Tl2CuInCl6 (P-3m1)

The starting structure is that of TlCoCl3 (P6_3/mmc), with Co replaced by equal parts of Cu and In in one ordered arrangement.

How was it computed?
GPAW relaxed the cell in PBE, with GPAW's PBE PAW data sets, plane waves to 550 eV, Gaussian smearing of 0.02 eV. That geometry also served for the hybrid HSE06 (VASP). A copy was also relaxed with the machine-learned potential MACE-MPA-0.

Computing times, on virtual CPUs of a shared server
Method | k-points | One run
PBE (GPAW) | 4×4×4 | 3.1 min on 2 CPUs
HSE06 (VASP) | 2×2×2 | not given
MACE-MPA-0 | n/a | under 1 s on 1 CPU
One run is the wall time to compute the 10-atom cell from scratch, at fixed geometry with those k-points, plus any analysis of its bands, orbitals and charges, which differs between methods.

A machine-learned potential finds that this structure, once disturbed, distorts and gains at least 42 meV per atom. Spin-orbit coupling is left out of the properties listed below, though the crystal holds Tl.

Where are the atoms?
The crystal is trigonal (P-3m1). Its primitive cell in extended XYZ format, in Å:
10
Lattice="7.2246 0 0 -3.6123 6.2567 0 0 0 6.2671" pbc="T T T"
Cl 3.612 4.224 1.61
Cl 5.465 1.016 1.61
Cl 1.852 5.241 4.658
Cl 0 2.032 4.658
Cl 1.76 1.016 1.61
Cl -1.852 5.241 4.658
Cu 0 0 0
In 0 0 3.134
Tl 0 4.171 2.127
Tl 3.612 2.086 4.14

What does the calculation predict?
Band gap (eV): PBE gives 1.16, HSE06 gives 2.92
Formation energy (eV/atom): PBE gives −0.942, MACE-MPA-0 gives −1.024
Volume per atom (Å³): PBE gives 28.33, MACE-MPA-0 gives 29.02
Harmonic-mean electron mass (m_e): PBE gives 0.736

In PBE the gap is direct; the valence edge is mainly Cu d; the conduction edge is mainly In s and Cl p.

What is known of its stability?
At 0 K, MACE-MPA-0 finds it unstable, with imaginary vibration at the zone centre (down to 64i cm⁻¹).